Relaxed structures: Ga3PAs2

The P and As atoms of Ga3PAs2 were arranged in different patterns on the sites that they share. All patterns used one cell of 12 atoms with 6 of these sites, and the atoms and the lattice relaxed.

Ga3PAs2 (Pmn21), relaxed in WC (SIESTA):
{"group": "Pmn2_1", "cell": {"a": 3.979, "b": 11.943, "c": 5.606}, "sites": [["As", "2a", 0, 0.2556, 0.2495], ["As", "2a", 0, 0.914, 0.2507], ["Ga", "2a", 0, 0.0845, 0.0052], ["Ga", "2a", 0, 0.4223, 0.9894], ["Ga", "2a", 0, 0.7427, 0.0059], ["P", "2a", 0, 0.5799, 0.2494]]}

Ga3PAs2 (Imm2), relaxed in WC (SIESTA):
{"group": "Imm2", "cell": {"a": 3.978, "b": 11.935, "c": 5.609}, "sites": [["As", "4d", 0, 0.1661, 0.2488], ["Ga", "2a", 0, 0, 0.988], ["Ga", "4d", 0, 0.3379, 0.0051], ["P", "2b", 0, 0.5, 0.2502]]}

Ga3PAs2 (Pmm2), relaxed in PBEsol (VASP):
{"group": "Pmm2", "cell": {"a": 3.952, "b": 11.859, "c": 5.573}, "sites": [["As", "1b", 0, 0.5, 0.249], ["As", "1c", 0.5, 0, 0.7486], ["As", "2h", 0.5, 0.3301, 0.7497], ["Ga", "1a", 0, 0, 0.006], ["Ga", "1d", 0.5, 0.5, 0.5045], ["Ga", "2g", 0, 0.3273, 0.0051], ["Ga", "2h", 0.5, 0.1654, 0.4878], ["P", "2g", 0, 0.1641, 0.2494]]}

Ga3PAs2 (Pmm2), relaxed in WC (SIESTA):
{"group": "Pmm2", "cell": {"a": 3.978, "b": 11.937, "c": 5.61}, "sites": [["As", "1b", 0, 0.5, 0.2489], ["As", "1c", 0.5, 0, 0.7486], ["As", "2h", 0.5, 0.3301, 0.7497], ["Ga", "1a", 0, 0, 0.0059], ["Ga", "1d", 0.5, 0.5, 0.5044], ["Ga", "2g", 0, 0.3274, 0.005], ["Ga", "2h", 0.5, 0.1654, 0.488], ["P", "2g", 0, 0.1641, 0.2494]]}
